Relaxed structures: AuRh7

A uniaxial stress strained AuRh7 along [110]. Positive strain is tensile. The atoms and the rest of the lattice relaxed, so that the only stress is the imposed one.

AuRh7 (Fm-3m), relaxed in r2SCAN+rVV10:
{"group": "Fm-3m", "cell": {"a": 7.655}, "sites": [["Au", "4b", 0, 0, 0.5], ["Rh", "4a", 0, 0, 0], ["Rh", "24d", 0, 0.25, 0.25]]}

AuRh7 (Fm-3m), -2.4% uniaxial strain along [110], relaxed in r2SCAN:
{"group": "Immm", "cell": {"a": 5.302, "b": 5.447, "c": 7.767}, "sites": [["Au", "2c", 0, 0, 0.5], ["Rh", "2a", 0, 0, 0], ["Rh", "2b", 0, 0.5, 0.5], ["Rh", "2d", 0, 0.5, 0], ["Rh", "8k", 0.25, 0.25, 0.25]]}

AuRh7 (Fm-3m), -2.4% uniaxial strain along [110], relaxed in PBEsol:
{"group": "Immm", "cell": {"a": 5.271, "b": 5.413, "c": 7.723}, "sites": [["Au", "2c", 0, 0, 0.5], ["Rh", "2a", 0, 0, 0], ["Rh", "2b", 0, 0.5, 0.5], ["Rh", "2d", 0, 0.5, 0], ["Rh", "8k", 0.25, 0.25, 0.25]]}

AuRh7 (Fm-3m), -2.4% uniaxial strain along [110], relaxed in r2SCAN+rVV10:
{"group": "Immm", "cell": {"a": 5.283, "b": 5.426, "c": 7.739}, "sites": [["Au", "2c", 0, 0, 0.5], ["Rh", "2a", 0, 0, 0], ["Rh", "2b", 0, 0.5, 0.5], ["Rh", "2d", 0, 0.5, 0], ["Rh", "8k", 0.25, 0.25, 0.25]]}

AuRh7 (Fm-3m), -2.4% uniaxial strain along [110], relaxed in HSE06:
{"group": "Immm", "cell": {"a": 5.278, "b": 5.429, "c": 7.727}, "sites": [["Au", "2c", 0, 0, 0.5], ["Rh", "2a", 0, 0, 0], ["Rh", "2b", 0, 0.5, 0.5], ["Rh", "2d", 0, 0.5, 0], ["Rh", "8k", 0.25, 0.25, 0.25]]}

AuRh7 (Fm-3m), -1.2% uniaxial strain along [110], relaxed in r2SCAN:
{"group": "Immm", "cell": {"a": 5.367, "b": 5.44, "c": 7.724}, "sites": [["Au", "2c", 0, 0, 0.5], ["Rh", "2a", 0, 0, 0], ["Rh", "2b", 0, 0.5, 0.5], ["Rh", "2d", 0, 0.5, 0], ["Rh", "8k", 0.25, 0.25, 0.25]]}

AuRh7 (Fm-3m), -1.2% uniaxial strain along [110], relaxed in PBEsol:
{"group": "Immm", "cell": {"a": 5.336, "b": 5.407, "c": 7.68}, "sites": [["Au", "2c", 0, 0, 0.5], ["Rh", "2a", 0, 0, 0], ["Rh", "2b", 0, 0.5, 0.5], ["Rh", "2d", 0, 0.5, 0], ["Rh", "8k", 0.25, 0.25, 0.25]]}

AuRh7 (Fm-3m), -1.2% uniaxial strain along [110], relaxed in r2SCAN+rVV10:
{"group": "Immm", "cell": {"a": 5.348, "b": 5.419, "c": 7.697}, "sites": [["Au", "2c", 0, 0, 0.5], ["Rh", "2a", 0, 0, 0], ["Rh", "2b", 0, 0.5, 0.5], ["Rh", "2d", 0, 0.5, 0], ["Rh", "8k", 0.25, 0.25, 0.25]]}

AuRh7 (Fm-3m), -1.2% uniaxial strain along [110], relaxed in HSE06:
{"group": "Immm", "cell": {"a": 5.343, "b": 5.42, "c": 7.687}, "sites": [["Au", "2c", 0, 0, 0.5], ["Rh", "2a", 0, 0, 0], ["Rh", "2b", 0, 0.5, 0.5], ["Rh", "2d", 0, 0.5, 0], ["Rh", "8k", 0.25, 0.25, 0.25]]}

AuRh7 (Fm-3m), +1.2% uniaxial strain along [110], relaxed in r2SCAN:
{"group": "Immm", "cell": {"a": 5.425, "b": 5.497, "c": 7.64}, "sites": [["Au", "2c", 0, 0, 0.5], ["Rh", "2a", 0, 0, 0], ["Rh", "2b", 0, 0.5, 0.5], ["Rh", "2d", 0, 0.5, 0], ["Rh", "8k", 0.25, 0.25, 0.25]]}

AuRh7 (Fm-3m), +1.2% uniaxial strain along [110], relaxed in PBEsol:
{"group": "Immm", "cell": {"a": 5.394, "b": 5.465, "c": 7.595}, "sites": [["Au", "2c", 0, 0, 0.5], ["Rh", "2a", 0, 0, 0], ["Rh", "2b", 0, 0.5, 0.5], ["Rh", "2d", 0, 0.5, 0], ["Rh", "8k", 0.25, 0.25, 0.25]]}

AuRh7 (Fm-3m), +1.2% uniaxial strain along [110], relaxed in r2SCAN+rVV10:
{"group": "Immm", "cell": {"a": 5.406, "b": 5.477, "c": 7.612}, "sites": [["Au", "2c", 0, 0, 0.5], ["Rh", "2a", 0, 0, 0], ["Rh", "2b", 0, 0.5, 0.5], ["Rh", "2d", 0, 0.5, 0], ["Rh", "8k", 0.25, 0.25, 0.25]]}

AuRh7 (Fm-3m), +1.2% uniaxial strain along [110], relaxed in HSE06:
{"group": "Immm", "cell": {"a": 5.396, "b": 5.473, "c": 7.608}, "sites": [["Au", "2c", 0, 0, 0.5], ["Rh", "2a", 0, 0, 0], ["Rh", "2b", 0, 0.5, 0.5], ["Rh", "2d", 0, 0.5, 0], ["Rh", "8k", 0.25, 0.25, 0.25]]}

AuRh7 (Fm-3m), +2.4% uniaxial strain along [110], relaxed in r2SCAN:
{"group": "Immm", "cell": {"a": 5.417, "b": 5.563, "c": 7.597}, "sites": [["Au", "2c", 0, 0, 0.5], ["Rh", "2a", 0, 0, 0], ["Rh", "2b", 0, 0.5, 0.5], ["Rh", "2d", 0, 0.5, 0], ["Rh", "8k", 0.25, 0.25, 0.25]]}

AuRh7 (Fm-3m), +2.4% uniaxial strain along [110], relaxed in PBEsol:
{"group": "Immm", "cell": {"a": 5.387, "b": 5.53, "c": 7.553}, "sites": [["Au", "2c", 0, 0, 0.5], ["Rh", "2a", 0, 0, 0], ["Rh", "2b", 0, 0.5, 0.5], ["Rh", "2d", 0, 0.5, 0], ["Rh", "8k", 0.25, 0.25, 0.25]]}

AuRh7 (Fm-3m), +2.4% uniaxial strain along [110], relaxed in r2SCAN+rVV10:
{"group": "Immm", "cell": {"a": 5.398, "b": 5.542, "c": 7.569}, "sites": [["Au", "2c", 0, 0, 0.5], ["Rh", "2a", 0, 0, 0], ["Rh", "2b", 0, 0.5, 0.5], ["Rh", "2d", 0, 0.5, 0], ["Rh", "8k", 0.25, 0.25, 0.25]]}

AuRh7 (Fm-3m), +2.4% uniaxial strain along [110], relaxed in HSE06:
{"group": "Immm", "cell": {"a": 5.385, "b": 5.538, "c": 7.566}, "sites": [["Au", "2c", 0, 0, 0.5], ["Rh", "2a", 0, 0, 0], ["Rh", "2b", 0, 0.5, 0.5], ["Rh", "2d", 0, 0.5, 0], ["Rh", "8k", 0.25, 0.25, 0.25]]}

AuRh7 (Fm-3m), +2.4% uniaxial strain along [110], other dimensions held, relaxed in r2SCAN:
{"group": "Immm", "cell": {"a": 5.432, "b": 5.563, "c": 7.682}, "sites": [["Au", "2c", 0, 0, 0.5], ["Rh", "2a", 0, 0, 0], ["Rh", "2b", 0, 0.5, 0.5], ["Rh", "2d", 0, 0.5, 0], ["Rh", "8k", 0.25, 0.25, 0.25]]}

AuRh7 (Fm-3m), +2.4% uniaxial strain along [110], other dimensions held, relaxed in PBEsol:
{"group": "Immm", "cell": {"a": 5.401, "b": 5.53, "c": 7.638}, "sites": [["Au", "2c", 0, 0, 0.5], ["Rh", "2a", 0, 0, 0], ["Rh", "2b", 0, 0.5, 0.5], ["Rh", "2d", 0, 0.5, 0], ["Rh", "8k", 0.25, 0.25, 0.25]]}

AuRh7 (Fm-3m), +2.4% uniaxial strain along [110], other dimensions held, relaxed in r2SCAN+rVV10:
{"group": "Immm", "cell": {"a": 5.413, "b": 5.542, "c": 7.654}, "sites": [["Au", "2c", 0, 0, 0.5], ["Rh", "2a", 0, 0, 0], ["Rh", "2b", 0, 0.5, 0.5], ["Rh", "2d", 0, 0.5, 0], ["Rh", "8k", 0.25, 0.25, 0.25]]}

AuRh7 (Fm-3m), +2.4% uniaxial strain along [110], other dimensions held, relaxed in HSE06:
{"group": "Immm", "cell": {"a": 5.408, "b": 5.538, "c": 7.648}, "sites": [["Au", "2c", 0, 0, 0.5], ["Rh", "2a", 0, 0, 0], ["Rh", "2b", 0, 0.5, 0.5], ["Rh", "2d", 0, 0.5, 0], ["Rh", "8k", 0.25, 0.25, 0.25]]}
